SnHf3C2Ge2 (P3m1)

This crystal was derived from SnSi3C2Ge2 (P3m1; itself made from SiC by substitution) by replacing Si by Hf.

We optimised the atoms and lattice with plane-wave PBE, keeping the symmetry. For comparison we relaxed it with the machine-learned potential PET-OMat-S.

Computing times, on virtual CPUs of a shared Intel Xeon (Granite Rapids) server
Method | k-points | One run
PBE | 13×13×3 | 3.7 min on 1 CPU
PET-OMat-S | n/a | under 1 s on 1 CPU
One run is the wall time to compute the 8-atom cell from scratch, at fixed geometry with those k-points, plus any analysis of its bands, orbitals and charges, which differs between methods.

A machine-learned potential finds that this structure, once disturbed, distorts and gains at least 397 meV per atom. The density of states is a broadened average over interpolated bands, and can be 20% or more from the value at the Fermi level itself. The formation energy's elemental references include diamond-cubic C.

Property | Method and value
Formation energy (eV/atom) | PBE gives −0.054, PET-OMat-S gives −0.056
Volume per atom (Å³) | PBE gives 20.26, PET-OMat-S gives 20.24
Density of states at E_F (states/eV per atom) | PBE gives 0.45

It has no band gap in PBE.

At 0 K, PET-OMat-S finds it unstable, with imaginary vibration at the zone centre (down to 26i cm⁻¹).

data_SnHf3C2Ge2
_symmetry_space_group_name_H-M 'P3m1'
_symmetry_Int_Tables_number 156
_cell_length_a 3.484
_cell_length_b 3.484
_cell_length_c 15.42
_cell_angle_alpha 90
_cell_angle_beta 90
_cell_angle_gamma 120
loop_
_atom_site_label
_atom_site_fract_x
_atom_site_fract_y
_atom_site_fract_z
C1 0.3333 0.6667 0.2258
C2 0 0 0.0327
Hf1 0.6667 0.3333 0.9858
Hf2 0.3333 0.6667 0.3602
Hf3 0 0 0.1749
Ge1 0.6667 0.3333 0.8064
Ge2 0 0 0.4919
Sn1 0 0 0.6742